Relaxed structures: CaTiO3

In CaTiO3, one Ca atom in 8 was replaced by Co, Zn or Ce. All runs used one cell of 40 atoms, in which the atoms and the lattice relaxed.

CaTiO3 (Pnma), relaxed in PBEsol:
{"group": "Pnma", "cell": {"a": 5.437, "b": 7.592, "c": 5.336}, "sites": [["Ca", "4c", 0.0441, 0.25, 0.5094], ["O", "4c", 0.02, 0.75, 0.921], ["O", "8d", 0.2093, 0.5416, 0.2913], ["Ti", "4a", 0, 0, 0]]}

Co substituting for Ca in CaTiO3 (Pnma), 1 in 8, spin-polarized, relaxed in PBEsol:
40
Lattice="-5.4285 0 -5.2873 5.4911 0 -5.3506 -0.0313 -7.5851 5.319" pbc="T T T"
Ca -0.229 -1.917 -7.895
O 1.209 -3.475 -6.915
O 1.276 -0.421 -6.868
O -1.503 -0.323 -6.451
O -1.5 -3.508 -6.402
O 3.959 -0.285 -6.433
O 0.014 -5.689 -5.745
Ca -2.929 -1.884 -5.36
Ca 2.531 -1.908 -5.391
Ti 0.004 -0.015 -5.301
Ti 0.03 -7.55 -5.247
Ti 0.03 -3.827 -5.247
O 0.142 -1.902 -4.894
O 1.733 -3.986 -4.304
O -1.021 -7.167 -3.704
O -1.021 -4.211 -3.704
O -2.533 -1.918 -3.092
O 2.926 -1.875 -3.123
Ti 2.639 -7.562 -2.653
Ti 2.639 -3.816 -2.653
Ti 2.66 -0.064 -2.677
Ti -2.8 -3.728 -2.645
Ca -0.26 -1.876 -2.576
Co -0.766 -5.689 -2.433
O 2.729 -5.689 -2.329
O -2.783 -5.689 -2.188
O 1.178 -0.317 -1.596
O 1.245 -3.371 -1.549
O -1.534 -3.47 -1.132
O -0.09 -5.689 -0.613
Ca 2.976 -5.689 -0.028
Ti -0.027 -3.778 0.018
Ca -2.503 -5.689 0.137
O 0.11 -1.891 0.425
O -3.758 -7.392 1.047
O 1.634 -7.24 1.064
O 1.634 -4.138 1.064
O -1.072 -7.257 1.514
O -1.072 -4.121 1.514
Ca 0.218 -5.689 2.635

Zn substituting for Ca in CaTiO3 (Pnma), 1 in 8, relaxed in PBEsol:
40
Lattice="-5.4209 0 -5.2803 5.4957 0 -5.3565 -0.0374 -7.5862 5.3184" pbc="T T T"
Ca -0.228 -1.915 -7.896
O 1.21 -3.485 -6.916
O 1.266 -0.407 -6.88
O -1.499 -3.508 -6.397
O -1.511 -0.347 -6.43
O 3.959 -0.285 -6.435
O 0.013 -5.69 -5.738
Ca -2.933 -1.894 -5.351
Ca 2.526 -1.899 -5.389
Ti 0.028 -7.555 -5.251
Ti 0.028 -3.824 -5.251
Ti -0.006 -0.022 -5.292
O 0.151 -1.9 -4.896
O 1.735 -3.995 -4.307
O -1.006 -7.192 -3.699
O -1.006 -4.187 -3.699
O -2.537 -1.918 -3.087
O 2.922 -1.875 -3.125
Ti 2.635 -7.564 -2.659
Ti 2.635 -3.815 -2.659
Ti 2.662 -0.055 -2.668
Ti -2.796 -3.738 -2.63
Ca -0.265 -1.878 -2.578
Zn -0.547 -5.69 -2.489
O 2.705 -5.69 -2.323
O -2.75 -5.69 -2.204
O 1.228 -3.386 -1.561
O 1.173 -0.308 -1.597
O -1.549 -3.447 -1.112
O -0.102 -5.69 -0.615
Ca 2.968 -5.69 -0.015
Ti -0.043 -3.771 0.026
Ca -2.505 -5.69 0.117
O 0.114 -1.893 0.423
O -3.761 -7.384 1.049
O 1.628 -7.246 1.063
O 1.628 -4.133 1.063
O -1.077 -7.252 1.52
O -1.077 -4.127 1.52
Ca 0.227 -5.69 2.638

Ce substituting for Ca in CaTiO3 (Pnma), 1 in 8, spin-polarized, relaxed in PBEsol:
40
Lattice="-5.4458 0 -5.344 5.4581 0 -5.3566 -0.0062 -7.6212 5.3503" pbc="T T T"
Ca -0.242 -1.904 -7.978
O 1.143 -3.506 -6.921
O 1.124 -0.281 -6.937
O -1.583 -3.485 -6.458
O -1.577 -0.31 -6.461
O 3.869 -0.326 -6.464
O -0.117 -5.716 -5.747
Ti 0.002 -3.805 -5.378
Ca -2.955 -1.906 -5.393
Ca 2.497 -1.904 -5.399
Ti 0.006 -0.026 -5.329
O 0.132 -1.908 -4.932
O 1.577 -4.163 -4.229
O -1.124 -7.318 -3.78
O -1.124 -4.114 -3.78
O -2.619 -1.903 -3.094
O 2.833 -1.907 -3.101
Ce 0.242 -5.716 -2.729
Ti -2.743 -3.798 -2.661
Ti 2.746 -3.799 -2.68
Ti -2.706 -0.012 -2.674
Ti 2.709 -0.013 -2.667
Ca -0.248 -1.907 -2.627
O -2.781 -5.716 -2.264
O 2.614 -5.716 -2.241
O 1.118 -3.529 -1.586
O 1.137 -0.304 -1.57
O -1.584 -3.5 -1.111
O -0.108 -5.716 -0.432
Ca -2.466 -5.716 0.046
Ti 0 -3.785 0.021
Ti -0.004 -0.006 -0.028
Ca 2.956 -5.716 0.056
O 0.126 -1.902 0.418
O -3.881 -7.269 1.128
O 1.588 -7.305 1.108
O 1.588 -4.127 1.108
O -1.137 -7.307 1.567
O -1.137 -4.125 1.567
Ca 0.253 -5.716 2.627
